Relaxed structures: Cu3Sn

In Cu3Sn, a fraction x of the Sn atoms was replaced by Al. Every composition used one cell of 8 atoms with 2 of these sites, and the atoms and the lattice relaxed.

Cu3Al (Pmmn), relaxed in PBE:
{"group": "Pmmn", "origin": 2, "cell": {"a": 4.227, "b": 5.178, "c": 4.569}, "sites": [["Al", "2a", 0.25, 0.25, 0.3369], ["Cu", "2b", 0.25, 0.75, 0.3363], ["Cu", "4e", 0.25, 0.5011, 0.8379]]}
